Monoclinic Ni2PdCuSn4 from first principles

This crystal was built from Ni2AuCuSn4 (P2/m; itself made from NiAuSn2 by substitution) by replacing Au by Pd.

The geometry is from PBEsol (420 eV cutoff) under symmetry constraints. Values from the machine-learned potential SevenNet-l3i5 and r2SCAN follow a separate relaxation.

Computing times, on virtual CPUs of a shared Intel Xeon (Granite Rapids) server
Method | k-points | One run
PBEsol | 7×9×5 | 2.7 min on 1 CPU
r2SCAN | 7×9×5 | 2.2 min on 2 CPUs
SevenNet-l3i5 | n/a | under 1 s on 1 CPU
One run is the wall time to compute the 8-atom cell from scratch, at fixed geometry with those k-points, plus any analysis of its bands, orbitals and charges, which differs between methods.

The density of states is a broadened average over interpolated bands, and can be 20% or more from the value at the Fermi level itself. The properties listed below are for a state with no moment on Ni.

data_Ni2PdCuSn4
_symmetry_space_group_name_H-M 'P2/m'
_symmetry_Int_Tables_number 10
_cell_length_a 5.14
_cell_length_b 4.018
_cell_length_c 6.924
_cell_angle_alpha 90
_cell_angle_beta 90.12
_cell_angle_gamma 90
loop_
_atom_site_label
_atom_site_fract_x
_atom_site_fract_y
_atom_site_fract_z
Ni1 0 0 0
Ni2 0 0.5 0.5
Cu1 0.5 0 0
Sn1 0.7651 0.5 0.163
Sn2 0.2277 0 0.3325
Pd1 0.5 0.5 0.5

Formation energy (eV/atom): PBEsol gives −0.302, SevenNet-l3i5 gives −0.257, r2SCAN gives −0.222
Volume per atom (Å³): PBEsol gives 17.87, SevenNet-l3i5 gives 18.66, r2SCAN gives 18.17
Bulk modulus (GPa): SevenNet-l3i5 gives 96
Density of states at E_F (states/eV per atom): PBEsol gives 0.46, r2SCAN gives 0.44

It has no band gap in PBEsol, and the states at the Fermi level are mainly Sn p and Ni d.

At 0 K, SevenNet-l3i5 finds no imaginary vibration in a supercell of 32 atoms.